Relaxed structures: CrWN2

Biaxial strain was applied to CrWN2 in the (001) plane. Positive strain is tensile. The atoms and the rest of the lattice relaxed, so that the only stress is the imposed one.

CrWN2 (Cm), -0.75% biaxial strain in the (001) plane, spin-polarized, relaxed in PBEsol:
{"group": "Cm", "cell": {"a": 4.872, "b": 2.853, "c": 5.531, "beta": 106.95}, "sites": [["Cr", "2a", 0.0023, 0, 0.0005], ["N", "2a", 0.0828, 0.5, 0.7544], ["N", "2a", 0.4154, 0, 0.2463], ["W", "2a", 0.333, 0.5, 0.4993]]}

CrWN2 (Cm), -1.5% biaxial strain in the (001) plane, spin-polarized, relaxed in PBEsol:
{"group": "Cm", "cell": {"a": 4.835, "b": 2.832, "c": 5.554, "beta": 106.8}, "sites": [["Cr", "2a", 0.0022, 0, 0.0003], ["N", "2a", 0.0829, 0.5, 0.7544], ["N", "2a", 0.4153, 0, 0.2463], ["W", "2a", 0.3331, 0.5, 0.4994]]}

CrWN2 (Cm), -2.25% biaxial strain in the (001) plane, spin-polarized, relaxed in PBEsol:
{"group": "Pm", "cell": {"a": 4.799, "b": 2.81, "c": 5.577, "beta": 106.65}, "sites": [["Cr", "1a", 0.9978, 0, 0.9998], ["Cr", "1b", 0.4981, 0.5, 0.9998], ["N", "1a", 0.4169, 0, 0.2455], ["N", "1a", 0.5849, 0, 0.7537], ["N", "1b", 0.0849, 0.5, 0.7538], ["N", "1b", 0.917, 0.5, 0.2456], ["W", "1a", 0.1667, 0, 0.5004], ["W", "1b", 0.6667, 0.5, 0.5003]]}

CrWN2 (Cm), -2.25% biaxial strain in the (001) plane, other dimensions held, spin-polarized, relaxed in PBEsol:
{"group": "Pm", "cell": {"a": 4.799, "b": 2.81, "c": 5.498, "beta": 106.73}, "sites": [["Cr", "1a", 0.9978, 0, 0.9993], ["Cr", "1b", 0.4979, 0.5, 0.9993], ["N", "1a", 0.4167, 0, 0.244], ["N", "1a", 0.5852, 0, 0.7555], ["N", "1b", 0.0852, 0.5, 0.7556], ["N", "1b", 0.9167, 0.5, 0.244], ["W", "1a", 0.1667, 0, 0.5006], ["W", "1b", 0.6667, 0.5, 0.5006]]}
